Crystal record: ScGe2Sb3Te8 (Cm)

The starting structure is that of GeSb2Te4 (R-3m), with 1/4 of the Sb replaced by Sc in one ordered arrangement.

How was it computed?
r2SCAN+rVV10: meta-GGA DFT (our DFT code), gave the structure
rVV10: plane-wave DFT (our DFT code), relaxed for itself

Computing times, on virtual CPUs of a shared Intel Xeon server
Method | k-points | One run
r2SCAN+rVV10 (our DFT code) | 6×4×6 | 3.7 min on 8 CPUs
r2SCAN+rVV10 (VASP) | 6×4×6 | not given
rVV10 (our DFT code) | 6×4×6 | 4.4 min on 4 CPUs
r2SCAN (our DFT code) | 6×4×6 | 5.2 min on 2 CPUs
One run is the wall time to compute the 14-atom cell from scratch, at fixed geometry with those k-points, plus any analysis of its bands, orbitals and charges, which differs between methods.

Where are the atoms?
Monoclinic, Cm (No. 8), with a = 27.777 Å, b = 4.196 Å, c = 7.275 Å, β = 94.8°
Sc 2a (0.2768, 0, 0.423)
Ge 2a (0.0016, 0, 0.003), 2a (0.5043, 0, 0.500)
Sb 2a (0.7854, 0, 0.928), 2a (0.7092, 0, 0.567), 2a (0.2097, 0, 0.072)
Te 2a (0.3418, 0, 0.764), 2a (0.1383, 0, 0.713), 2a (0.5732, 0, 0.864), 2a (0.9513, 0, 0.650), 2a (0.8366, 0, 0.290), 2a (0.6467, 0, 0.218), 2a (0.0742, 0, 0.355), 2a (0.4510, 0, 0.154)

Sc has 3 Sb at 3.03 to 3.06 and 3 Te at 2.89 to 2.94 Å; Ge has 6 Te at 2.80 to 3.13 Å.

What does the calculation predict?
Formation energy (eV/atom): r2SCAN+rVV10 gives −0.149, rVV10 gives −0.127
Volume per atom (Å³): r2SCAN+rVV10 gives 30.18, rVV10 gives 31.77

It has no band gap in r2SCAN+rVV10.